Computed properties of Mn2CuAs2O8 (P-1)

The starting structure is a calculated one from the Open Quantum Materials Database.

We optimised the atoms and lattice with plane-wave r2SCAN in our DFT code, keeping the symmetry. We then ran the hybrid HSE06 (our DFT code) on the result. For comparison we relaxed it with PBEsol (our DFT code).

Computing times, on virtual CPUs of a shared AMD EPYC server
Method | k-points | One run
r2SCAN (our DFT code) | 5×5×4 | 1.8 min on 2 CPUs
r2SCAN (VASP) | 5×5×4 | not given
PBEsol (our DFT code) | 5×5×4 | 1.9 min on 1 CPU
r2SCAN+rVV10 (our DFT code) | 5×5×4 | 1.7 min on 1 CPU
HSE06 (our DFT code) | 3×3×3 | 64 s on 2 CPUs
HSE12 (our DFT code) | 3×3×3 | 89 s on 2 CPUs
PBEsol+DMFT (w2dynamics) | 8×8×6 | not given
One run is the wall time to compute the 13-atom cell from scratch, at fixed geometry with those k-points, plus any analysis of its bands, orbitals and charges, which differs between methods. Semilocal runs correct the energies, forces and stresses of HSE06 (our DFT code) and HSE12 (our DFT code) for a coarse k-mesh, and a single run's time leaves them out. DMFT's k-points and times are for primitive cells, which can have fewer atoms, and one run covers its bands and all the iterations of its loop.

The formation energy's elemental references include antiferromagnetic fcc Mn. The HSE06 k-mesh is coarse, which can put its gap about 0.1 eV off. Bulk Mn2CuAs2O8 was computed with parallel spins. At its relaxed geometry under PBEsol, the lower of two antiparallel starts ends about 15 meV per magnetic atom higher, and no other order was tried.

The crystal is triclinic (P-1). Its primitive cell in POSCAR format:
Mn2CuAs2O8
1.0
5.0925 -0.0017 -0.0636
1.9439 5.0867 -0.0623
0.439 2.4788 6.3205
O Mn Cu As
8 2 1 2
Direct
0.1563 0.6841 0.6568
0.8437 0.3159 0.3432
0.2322 0.208 0.0048
0.7678 0.792 0.9952
0.3077 0.6454 0.1618
0.6923 0.3546 0.8382
0.4031 0.1561 0.6255
0.5969 0.8439 0.3745
0.2652 0.2378 0.3124
0.7348 0.7622 0.6876
0 0 0
0.3714 0.3517 0.7771
0.6286 0.6483 0.2229

Property | r2SCAN | HSE06 | PBEsol
Band gap (eV) | 0.05 | 2.41 | 0.00
Formation energy (eV/atom) | −1.516 | n/a | −1.241
Spin moment per atom (μB) | 0.85 | 0.85 | 0.69
Volume per atom (Å³) | 12.64 | n/a | 12.48
Bulk modulus (GPa) | n/a | n/a | 73
Harmonic-mean hole mass (m_e) | n/a | 2.40 | n/a

The r2SCAN gap is so narrow that the bands may be crossed or inverted. The hybrid HSE12 in our DFT code disagrees on the band gap, giving 3.41 eV. Dynamical mean-field theory (PBEsol+DMFT in w2dynamics; U = 9.4 eV and J = 0.98 eV on Cu d; U = 6.8 eV and J = 0.76 eV on Mn d; a static U of 2 eV on As p and 8 eV on O p) describes the paramagnet at 600 K. Such results depend on U and J, and a gap is typically 0.6 eV off. The paramagnet is an insulator, whose gap is set by a wide band with few states. It has a gap of about 3.6 eV and unscreened d moments of up to 4.8 μB.

At 0 K, PBEsol finds no imaginary vibration at the zone centre.